Relaxed structures: Ti2NbCN2

In Ti2NbCN2, every Nb atom was replaced by V, Hf or Ta. Each began in the structure of Ti2NbCN2, and the atoms and the lattice relaxed within its symmetry.

Ti2NbCN2 (Imm2), relaxed in optPBE-vdW (VASP):
{"group": "Imm2", "cell": {"a": 3.077, "b": 4.335, "c": 9.268}, "sites": [["C", "2b", 0, 0.5, 0.3384], ["N", "2b", 0, 0.5, 0.6669], ["N", "2b", 0, 0.5, 0.9947], ["Nb", "2a", 0, 0, 0.672], ["Ti", "2a", 0, 0, 0.3344], ["Ti", "2a", 0, 0, 0.9936]]}

Ti2NbCN2 (Imm2), relaxed in r2SCAN+rVV10 (our DFT code):
{"group": "Imm2", "cell": {"a": 3.054, "b": 4.304, "c": 9.205}, "sites": [["C", "2b", 0, 0.5, 0.3389], ["N", "2b", 0, 0.5, 0.6668], ["N", "2b", 0, 0.5, 0.9943], ["Nb", "2a", 0, 0, 0.6725], ["Ti", "2a", 0, 0, 0.3344], ["Ti", "2a", 0, 0, 0.9932]]}

Ti2NbCN2 (Imm2), relaxed in HSE03 (our DFT code):
{"group": "Imm2", "cell": {"a": 3.045, "b": 4.279, "c": 9.188}, "sites": [["C", "2b", 0, 0.5, 0.3395], ["N", "2b", 0, 0.5, 0.6667], ["N", "2b", 0, 0.5, 0.9943], ["Nb", "2a", 0, 0, 0.6736], ["Ti", "2a", 0, 0, 0.334], ["Ti", "2a", 0, 0, 0.9918]]}

Ti2NbCN2 (Imm2), relaxed in HSE06 (our DFT code):
{"group": "Imm2", "cell": {"a": 3.044, "b": 4.274, "c": 9.188}, "sites": [["C", "2b", 0, 0.5, 0.3397], ["N", "2b", 0, 0.5, 0.6667], ["N", "2b", 0, 0.5, 0.9944], ["Nb", "2a", 0, 0, 0.6742], ["Ti", "2a", 0, 0, 0.3338], ["Ti", "2a", 0, 0, 0.9913]]}

Ti2VCN2 (Imm2), relaxed in r2SCAN (our DFT code):
{"group": "Imm2", "cell": {"a": 2.979, "b": 4.214, "c": 8.952}, "sites": [["C", "2b", 0, 0.5, 0.3311], ["N", "2b", 0, 0.5, 0.6667], ["N", "2b", 0, 0.5, 0.9995], ["Ti", "2a", 0, 0, 0.3305], ["Ti", "2a", 0, 0, 0.9963], ["V", "2a", 0, 0, 0.676]]}

Ti2VCN2 (Imm2), relaxed in HSE03 (our DFT code):
{"group": "Imm2", "cell": {"a": 2.966, "b": 4.179, "c": 8.912}, "sites": [["C", "2b", 0, 0.5, 0.3317], ["N", "2b", 0, 0.5, 0.6666], ["N", "2b", 0, 0.5, 0.9993], ["Ti", "2a", 0, 0, 0.3297], ["Ti", "2a", 0, 0, 0.9952], ["V", "2a", 0, 0, 0.6775]]}

Ti2VCN2 (Imm2), relaxed in HSE06 (our DFT code):
{"group": "Imm2", "cell": {"a": 2.965, "b": 4.174, "c": 8.91}, "sites": [["C", "2b", 0, 0.5, 0.3319], ["N", "2b", 0, 0.5, 0.6666], ["N", "2b", 0, 0.5, 0.9993], ["Ti", "2a", 0, 0, 0.3294], ["Ti", "2a", 0, 0, 0.9948], ["V", "2a", 0, 0, 0.678]]}

Ti2HfCN2 (Imm2), relaxed in HSE03 (our DFT code):
{"group": "Imm2", "cell": {"a": 3.09, "b": 4.344, "c": 9.295}, "sites": [["C", "2b", 0, 0.5, 0.3405], ["Hf", "2a", 0, 0, 0.668], ["N", "2b", 0, 0.5, 0.6673], ["N", "2b", 0, 0.5, 0.9935], ["Ti", "2a", 0, 0, 0.3367], ["Ti", "2a", 0, 0, 0.994]]}

Ti2HfCN2 (Imm2), relaxed in HSE06 (our DFT code):
{"group": "Imm2", "cell": {"a": 3.088, "b": 4.342, "c": 9.293}, "sites": [["C", "2b", 0, 0.5, 0.3406], ["Hf", "2a", 0, 0, 0.6681], ["N", "2b", 0, 0.5, 0.6673], ["N", "2b", 0, 0.5, 0.9935], ["Ti", "2a", 0, 0, 0.3368], ["Ti", "2a", 0, 0, 0.9938]]}

Ti2TaCN2 (Imm2), relaxed in PBEsol (our DFT code):
{"group": "Imm2", "cell": {"a": 3.044, "b": 4.274, "c": 9.146}, "sites": [["C", "2b", 0, 0.5, 0.3364], ["N", "2b", 0, 0.5, 0.6665], ["N", "2b", 0, 0.5, 0.9977], ["Ta", "2a", 0, 0, 0.6708], ["Ti", "2a", 0, 0, 0.3357], ["Ti", "2a", 0, 0, 0.9929]]}

Ti2TaCN2 (Imm2), relaxed in optPBE-vdW (VASP):
{"group": "Imm2", "cell": {"a": 3.085, "b": 4.325, "c": 9.278}, "sites": [["C", "2b", 0, 0.5, 0.336], ["N", "2b", 0, 0.5, 0.6664], ["N", "2b", 0, 0.5, 0.9984], ["Ta", "2a", 0, 0, 0.6719], ["Ti", "2a", 0, 0, 0.336], ["Ti", "2a", 0, 0, 0.9913]]}

Ti2TaCN2 (Imm2), relaxed in r2SCAN+rVV10 (our DFT code):
{"group": "Imm2", "cell": {"a": 3.058, "b": 4.288, "c": 9.2}, "sites": [["C", "2b", 0, 0.5, 0.336], ["N", "2b", 0, 0.5, 0.6663], ["N", "2b", 0, 0.5, 0.9986], ["Ta", "2a", 0, 0, 0.6722], ["Ti", "2a", 0, 0, 0.3358], ["Ti", "2a", 0, 0, 0.9911]]}

Ti2TaCN2 (Imm2), relaxed in HSE03 (our DFT code):
{"group": "Imm2", "cell": {"a": 3.052, "b": 4.271, "c": 9.196}, "sites": [["C", "2b", 0, 0.5, 0.3371], ["N", "2b", 0, 0.5, 0.6663], ["N", "2b", 0, 0.5, 0.998], ["Ta", "2a", 0, 0, 0.6733], ["Ti", "2a", 0, 0, 0.3357], ["Ti", "2a", 0, 0, 0.9896]]}

Ti2TaCN2 (Imm2), relaxed in HSE06 (our DFT code):
{"group": "Imm2", "cell": {"a": 3.052, "b": 4.266, "c": 9.196}, "sites": [["C", "2b", 0, 0.5, 0.3372], ["N", "2b", 0, 0.5, 0.6663], ["N", "2b", 0, 0.5, 0.998], ["Ta", "2a", 0, 0, 0.6738], ["Ti", "2a", 0, 0, 0.3357], ["Ti", "2a", 0, 0, 0.989]]}

Ti2HfCN2 (Imm2), held on the lattice of Ti2NbCN2, relaxed in r2SCAN (our DFT code):
{"group": "Imm2", "cell": {"a": 3.06, "b": 4.31, "c": 9.225}, "sites": [["C", "2b", 0, 0.5, 0.3397], ["Hf", "2a", 0, 0, 0.6676], ["N", "2b", 0, 0.5, 0.6671], ["N", "2b", 0, 0.5, 0.9943], ["Ti", "2a", 0, 0, 0.3362], ["Ti", "2a", 0, 0, 0.9951]]}

Ti2HfCN2 (Imm2), held on the lattice of Ti2NbCN2, relaxed in PBEsol (our DFT code):
{"group": "Imm2", "cell": {"a": 3.038, "b": 4.284, "c": 9.143}, "sites": [["C", "2b", 0, 0.5, 0.3404], ["Hf", "2a", 0, 0, 0.6668], ["N", "2b", 0, 0.5, 0.6673], ["N", "2b", 0, 0.5, 0.9933], ["Ti", "2a", 0, 0, 0.3356], ["Ti", "2a", 0, 0, 0.9966]]}

Ti2HfCN2 (Imm2), held on the lattice of Ti2NbCN2, relaxed in HSE03 (our DFT code):
{"group": "Imm2", "cell": {"a": 3.045, "b": 4.279, "c": 9.188}, "sites": [["C", "2b", 0, 0.5, 0.3409], ["Hf", "2a", 0, 0, 0.6677], ["N", "2b", 0, 0.5, 0.6672], ["N", "2b", 0, 0.5, 0.9931], ["Ti", "2a", 0, 0, 0.3362], ["Ti", "2a", 0, 0, 0.9949]]}

Ti2HfCN2 (Imm2), held on the lattice of Ti2NbCN2, relaxed in HSE06 (our DFT code):
{"group": "Imm2", "cell": {"a": 3.044, "b": 4.274, "c": 9.188}, "sites": [["C", "2b", 0, 0.5, 0.3409], ["Hf", "2a", 0, 0, 0.6679], ["N", "2b", 0, 0.5, 0.6672], ["N", "2b", 0, 0.5, 0.9931], ["Ti", "2a", 0, 0, 0.3363], ["Ti", "2a", 0, 0, 0.9947]]}
